Relaxed structures: SrNbO3

In SrNbO3, every Nb atom was replaced by Ti, Ru, Sn or Hf. Each began in the structure of SrNbO3, and the atoms and the lattice relaxed within its symmetry.

SrTiO3 (Pm-3m), held on the lattice of SrNbO3, relaxed in PBEsol (VASP):
{"group": "Pm-3m", "cell": {"a": 4.018}, "sites": [["O", "3d", 0, 0, 0.5], ["Sr", "1b", 0.5, 0.5, 0.5], ["Ti", "1a", 0, 0, 0]]}
